Relaxed structures: Sr2ZnO3

Films of Sr2ZnO3 with (001) faces were cut to different thicknesses. Each has the bulk's composition, and bare surfaces. Indices refer to the conventional cell of the ordered crystal (C2/c). The in-plane lattice was held at the bulk's, and all atoms relaxed.

Sr2ZnO3 (C2/c), relaxed in HSE06:
{"group": "C2/c", "cell": {"a": 5.677, "b": 10.857, "c": 11.859, "beta": 93.74}, "sites": [["O", "4e", 0, 0.0145, 0.75], ["O", "4e", 0, 0.3939, 0.75], ["O", "8f", 0.1678, 0.3215, 0.3705], ["O", "8f", 0.2138, 0.1001, 0.0279], ["Sr", "8f", 0.2267, 0.105, 0.4253], ["Sr", "8f", 0.2333, 0.209, 0.8485], ["Zn", "8f", 0.2226, 0.4958, 0.3383]]}

Sr2ZnO3 (C2/c), relaxed in r2SCAN+D3(BJ)-ATM:
{"group": "C2/c", "cell": {"a": 5.549, "b": 10.871, "c": 11.892, "beta": 94.08}, "sites": [["O", "4e", 0, 0.0124, 0.25], ["O", "4e", 0, 0.3929, 0.25], ["O", "8f", 0.1769, 0.3204, 0.8694], ["O", "8f", 0.2247, 0.0998, 0.5279], ["Sr", "8f", 0.2302, 0.2086, 0.3482], ["Sr", "8f", 0.2337, 0.1045, 0.9255], ["Zn", "8f", 0.2208, 0.495, 0.8385]]}

The (001) surface of Sr2ZnO3 (C2/c), 5.9 Å film, relaxed in HSE06:
12
Lattice="6.1259 -0.0381 0 -2.6048 5.0511 0 0 0 18.2444" pbc="T T F"
O 4.584 0.263 6.653
Sr 3.026 3.261 7.111
O 0.98 2.504 7.824
Zn -0.548 1.3 7.93
Sr 0.144 4.803 8.065
O 3.95 1.802 9.122
O -2.324 4.962 9.122
Sr 1.583 2.013 10.18
Zn -1.672 3.48 10.314
O 0.195 4.027 10.421
Sr 4.602 0.204 11.133
O 3.063 3.212 11.591

The (001) surface of Sr2ZnO3 (C2/c), 5.9 Å film, relaxed in PBEsol:
12
Lattice="6.0867 -0.0002 0 -2.5574 4.9592 0 0 0 18.2444" pbc="T T F"
O 4.537 0.317 6.651
Sr 3.051 3.224 7.129
O 1.01 2.456 7.832
Zn -0.539 1.292 7.923
Sr 0.157 4.739 8.059
O 3.921 1.792 9.122
O -2.303 4.86 9.122
Sr 1.583 1.975 10.186
Zn -1.629 3.407 10.322
O 0.217 3.994 10.413
Sr 4.583 0.252 11.116
O 3.077 3.149 11.593

The (001) surface of Sr2ZnO3 (C2/c), 5.9 Å film, relaxed in r2SCAN:
12
Lattice="6.1207 0.0093 0 -2.564 4.972 0 0 0 18.2444" pbc="T T F"
O 4.563 0.343 6.64
Sr 3.074 3.229 7.099
O 1.019 2.451 7.821
Zn -0.541 1.291 7.929
Sr 0.164 4.758 8.048
O 3.961 1.812 9.122
O -2.312 4.871 9.122
Sr 1.596 1.982 10.196
Zn -1.638 3.419 10.316
O 0.212 4.016 10.424
Sr 4.601 0.267 11.145
O 3.114 3.154 11.605

The (001) surface of Sr2ZnO3 (C2/c), 5.9 Å film, relaxed in r2SCAN+D3(BJ)-ATM:
12
Lattice="6.103 0.0229 0 -2.5455 4.936 0 0 0 18.2444" pbc="T T F"
O 4.542 0.369 6.632
Sr 3.077 3.212 7.09
O 1.029 2.433 7.819
Zn -0.538 1.284 7.93
Sr 0.17 4.735 8.047
O 3.952 1.809 9.122
O -2.301 4.833 9.122
Sr 1.598 1.967 10.198
Zn -1.624 3.391 10.315
O 0.22 4.001 10.426
Sr 4.587 0.283 11.154
O 3.121 3.125 11.612

The (001) surface of Sr2ZnO3 (C2/c), 11.8 Å film, relaxed in HSE06:
24
Lattice="6.1259 -0.0381 0 -2.6048 5.0511 0 0 0 24.1372" pbc="T T F"
O 4.56 0.224 6.599
Sr 3.003 3.179 7.046
Zn -0.503 1.21 7.851
O 0.974 2.452 7.897
Sr 0.202 4.759 8.128
O -2.251 4.748 8.879
O 3.993 1.656 9.143
Zn -1.685 3.346 10.108
Sr 1.546 1.931 10.301
O 0.133 3.977 10.592
Sr 4.71 0.251 11.206
O 3.291 3.109 11.706
O 0.612 1.163 12.431
Sr -0.806 4.021 12.931
O 3.771 0.295 13.545
Sr 2.357 2.34 13.836
Zn 5.588 0.926 14.029
O -0.089 2.616 14.994
O 3.549 4.575 15.258
Sr 1.096 4.564 16.009
O 2.929 1.82 16.241
Zn 4.406 3.062 16.286
Sr 0.9 1.093 17.091
O -0.656 4.048 17.538

The (001) surface of Sr2ZnO3 (C2/c), 11.8 Å film, relaxed in PBEsol:
24
Lattice="6.0867 -0.0002 0 -2.5574 4.9592 0 0 0 24.1372" pbc="T T F"
O 4.505 0.288 6.616
Sr 3.016 3.158 7.079
Zn -0.514 1.23 7.857
O 0.986 2.426 7.9
Sr 0.197 4.712 8.132
O -2.248 4.701 8.926
O 3.935 1.684 9.141
Zn -1.652 3.299 10.129
Sr 1.542 1.91 10.303
O 0.15 3.96 10.585
Sr 4.676 0.301 11.198
O 3.3 3.054 11.72
O 0.605 1.178 12.417
Sr -0.772 3.931 12.939
O 3.754 0.272 13.552
Sr 2.362 2.322 13.834
Zn 5.557 0.932 14.008
O -0.031 2.548 14.996
O 3.595 4.489 15.211
Sr 1.15 4.479 16.005
O 2.918 1.805 16.237
Zn 4.419 3.001 16.28
Sr 0.889 1.074 17.058
O -0.601 3.943 17.521

The (001) surface of Sr2ZnO3 (C2/c), 11.8 Å film, relaxed in r2SCAN:
24
Lattice="6.1207 0.0093 0 -2.564 4.972 0 0 0 24.1372" pbc="T T F"
O 4.526 0.319 6.584
Sr 3.035 3.168 7.032
Zn -0.522 1.233 7.843
O 0.991 2.426 7.865
Sr 0.196 4.734 8.096
O -2.273 4.722 8.92
O 3.968 1.712 9.112
Zn -1.661 3.316 10.112
Sr 1.553 1.915 10.29
O 0.143 3.986 10.565
Sr 4.699 0.317 11.188
O 3.336 3.056 11.711
O 0.597 1.196 12.427
Sr -0.766 3.935 12.949
O 3.79 0.266 13.572
Sr 2.38 2.336 13.847
Zn 5.594 0.936 14.025
O -0.035 2.54 15.025
O 3.642 4.502 15.217
Sr 1.173 4.489 16.042
O 2.942 1.826 16.273
Zn 4.455 3.019 16.294
Sr 0.898 1.084 17.105
O -0.593 3.933 17.553

The (001) surface of Sr2ZnO3 (C2/c), 11.8 Å film, relaxed in r2SCAN+D3(BJ)-ATM:
24
Lattice="6.103 0.0229 0 -2.5455 4.936 0 0 0 24.1372" pbc="T T F"
O 4.501 0.351 6.581
Sr 3.036 3.156 7.029
Zn -0.525 1.234 7.85
O 0.999 2.413 7.865
Sr 0.198 4.715 8.094
O -2.267 4.692 8.926
O 3.955 1.714 9.114
Zn -1.648 3.296 10.117
Sr 1.555 1.906 10.292
O 0.149 3.974 10.564
Sr 4.682 0.333 11.189
O 3.338 3.034 11.714
O 0.593 1.2 12.423
Sr -0.751 3.901 12.948
O 3.782 0.26 13.573
Sr 2.376 2.329 13.846
Zn 5.579 0.939 14.021
O -0.024 2.521 15.023
O 3.652 4.478 15.212
Sr 1.187 4.456 16.043
O 2.932 1.822 16.272
Zn 4.456 3 16.287
Sr 0.895 1.079 17.108
O -0.57 3.884 17.556

The (001) surface of Sr2ZnO3 (C2/c), 17.7 Å film, relaxed in HSE06:
36
Lattice="6.1259 -0.0381 0 -2.6048 5.0511 0 0 0 30.03" pbc="T T F"
O 4.556 0.233 6.592
Sr 2.999 3.192 7.039
Zn -0.51 1.223 7.845
O 0.969 2.462 7.879
Sr 0.195 4.769 8.114
O -2.266 4.764 8.888
O 3.989 1.672 9.128
Zn -1.682 3.357 10.106
Sr 1.555 1.942 10.285
O 0.139 3.991 10.573
Sr 4.717 0.254 11.182
O 3.3 3.1 11.704
O 0.623 1.175 12.394
Sr -0.775 4.004 12.931
O 3.789 0.298 13.585
Sr 2.374 2.317 13.847
Zn 5.625 0.854 13.979
O 0.023 2.505 15.015
O 3.658 4.38 15.015
Zn 4.531 2.976 16.052
Sr 1.232 4.53 16.183
O 3.013 1.802 16.445
Sr 0.781 0.986 17.099
O -0.713 3.766 17.636
O 2.408 4.83 18.326
Sr 3.516 2.584 18.848
O 1.3 1.738 19.457
Sr 0.452 4.08 19.745
Zn -0.272 0.622 19.924
O 4.249 1.169 20.902
O -2.069 4.382 21.142
Sr 1.967 1.333 21.916
Zn -1.331 2.815 22.185
O 0.537 3.301 22.151
Sr 2.308 4.532 22.991
O 3.405 2.465 23.438

The (001) surface of Sr2ZnO3 (C2/c), 17.7 Å film, relaxed in PBEsol:
36
Lattice="6.0867 -0.0002 0 -2.5574 4.9592 0 0 0 30.03" pbc="T T F"
O 4.509 0.294 6.616
Sr 3.019 3.166 7.079
Zn -0.512 1.238 7.858
O 0.99 2.433 7.895
Sr 0.198 4.719 8.128
O -2.252 4.711 8.936
O 3.94 1.694 9.138
Zn -1.648 3.307 10.134
Sr 1.553 1.92 10.299
O 0.158 3.973 10.577
Sr 4.683 0.306 11.189
O 3.307 3.051 11.727
O 0.61 1.197 12.399
Sr -0.743 3.922 12.941
O 3.764 0.286 13.593
Sr 2.37 2.309 13.854
Zn 5.579 0.887 13.977
O 0.055 2.477 15.015
O 3.661 4.336 15.015
Zn 4.521 2.939 16.053
Sr 1.261 4.46 16.176
O 2.978 1.809 16.437
Sr 0.77 0.988 17.089
O -0.666 3.671 17.631
O 2.409 4.793 18.303
Sr 3.528 2.547 18.841
O 1.334 1.693 19.453
Sr 0.47 4.02 19.731
Zn -0.255 0.608 19.896
O 4.228 1.136 20.892
O -2.02 4.261 21.094
Sr 1.965 1.292 21.902
O 0.561 3.263 22.135
Zn -1.283 2.733 22.172
Sr 2.336 4.492 22.951
O 3.417 2.412 23.414

The (001) surface of Sr2ZnO3 (C2/c), 17.7 Å film, relaxed in r2SCAN:
36
Lattice="6.1207 0.0093 0 -2.564 4.972 0 0 0 30.03" pbc="T T F"
O 4.532 0.322 6.562
Sr 3.041 3.173 7.01
Zn -0.517 1.238 7.821
O 0.997 2.43 7.838
Sr 0.2 4.739 8.07
O -2.274 4.728 8.905
O 3.975 1.72 9.087
Zn -1.655 3.323 10.094
Sr 1.565 1.924 10.264
O 0.152 3.997 10.535
Sr 4.707 0.323 11.157
O 3.343 3.054 11.694
O 0.603 1.215 12.386
Sr -0.734 3.925 12.925
O 3.799 0.282 13.589
Sr 2.386 2.324 13.845
Zn 5.616 0.894 13.971
O 0.044 2.477 15.015
O 3.71 4.368 15.015
Zn 4.549 2.962 16.059
Sr 1.277 4.474 16.185
O 2.997 1.837 16.441
Sr 0.773 1.004 17.105
O -0.66 3.664 17.644
O 2.427 4.831 18.336
Sr 3.557 2.554 18.873
O 1.345 1.684 19.495
Sr 0.476 4.037 19.766
Zn -0.253 0.602 19.936
O 4.271 1.147 20.943
O -2.031 4.255 21.125
Sr 1.977 1.292 21.96
Zn -1.291 2.738 22.209
O 0.558 3.281 22.192
Sr 2.349 4.515 23.02
O 3.454 2.411 23.468

The (001) surface of Sr2ZnO3 (C2/c), 17.7 Å film, relaxed in r2SCAN+D3(BJ)-ATM:
36
Lattice="6.103 0.0229 0 -2.5455 4.936 0 0 0 30.03" pbc="T T F"
O 4.504 0.36 6.564
Sr 3.04 3.167 7.011
Zn -0.522 1.245 7.833
O 1.002 2.422 7.842
Sr 0.199 4.725 8.073
O -2.27 4.704 8.914
O 3.96 1.727 9.095
Zn -1.645 3.308 10.103
Sr 1.564 1.919 10.27
O 0.155 3.991 10.539
Sr 4.687 0.344 11.163
O 3.343 3.038 11.702
O 0.595 1.225 12.388
Sr -0.721 3.896 12.928
O 3.788 0.281 13.594
Sr 2.382 2.321 13.848
Zn 5.597 0.905 13.971
O 0.054 2.465 15.015
O 3.714 4.352 15.015
Zn 4.543 2.949 16.059
Sr 1.287 4.444 16.182
O 2.986 1.837 16.436
Sr 0.771 1.003 17.102
O -0.642 3.624 17.642
O 2.429 4.812 18.328
Sr 3.558 2.533 18.867
O 1.356 1.662 19.491
Sr 0.485 4.011 19.76
Zn -0.244 0.591 19.927
O 4.264 1.139 20.935
O -2.015 4.209 21.116
Sr 1.98 1.272 21.957
Zn -1.274 2.703 22.198
O 0.569 3.262 22.188
Sr 2.358 4.49 23.019
O 3.466 2.375 23.467
